Tetragonal Sr2Ir4InGe3 from first principles

This crystal was built from Ca2Ir4InGe3 (P-4m2) by replacing Ca by Sr.

Structure relaxed by r2SCAN in our DFT code. Relaxed separately: the hybrid HSE06 (our DFT code), PBEsol (our DFT code) and the machine-learned potential PET-OMat-S.

Computing times, on virtual CPUs of a shared AMD EPYC server
Method | k-points | One run
r2SCAN (our DFT code) | 7×7×3 | 59 s on 1 CPU
r2SCAN (VASP) | 7×7×3 | not given
PBEsol (our DFT code) | 7×7×3 | 44 s on 1 CPU
r2SCAN+SOC (our DFT code) | 7×7×3 | 77 s on 2 CPUs
mBEEF (VASP) | 7×7×3 | not given
HSE06 (our DFT code) | 7×7×3 | 62 s on 6 CPUs
HSEsol (our DFT code) | 7×7×3 | 62 s on 6 CPUs
PET-OMat-S | n/a | under 1 s on 1 CPU
One run is the wall time to compute the 10-atom cell from scratch, at fixed geometry with those k-points, plus any analysis of its bands, orbitals and charges, which differs between methods.

HSE06 tends to make a metal's bands too wide and its moments too large, so a GGA is often nearer to measurement. The density of states is a broadened average over interpolated bands, and can be 20% or more from the value at the Fermi level itself.

The crystal is tetragonal (P-4m2). Its primitive cell in POSCAR format:
Sr2Ir4InGe3
1.0
0 3.038 -3.038
0 3.038 3.038
10.5602 0 0
Sr Ge In Ir
2 3 1 4
Direct
0 0.5 0.2438
0.5 0 0.7562
0 0 0.5
0 0.5 0.8784
0.5 0 0.1216
0.5 0.5 0.5
0 0 0
0.5 0.5 0
0 0.5 0.6426
0.5 0 0.3574

Property | Method and value
Formation energy (eV/atom) | r2SCAN gives −0.594, HSE06 gives −0.602, PBEsol gives −0.515, PET-OMat-S gives −0.516
Volume per atom (Å³) | r2SCAN gives 19.49, HSE06 gives 19.38, PBEsol gives 19.17, PET-OMat-S gives 20.03
Bulk modulus (GPa) | PET-OMat-S gives 114
Density of states at E_F (states/eV per atom) | r2SCAN gives 0.42, HSE06 gives 0.35, PBEsol gives 0.45

It has no band gap in r2SCAN. It has none in HSE06 or HSEsol either.

At 0 K, PET-OMat-S finds a vibration that is very soft or unstable.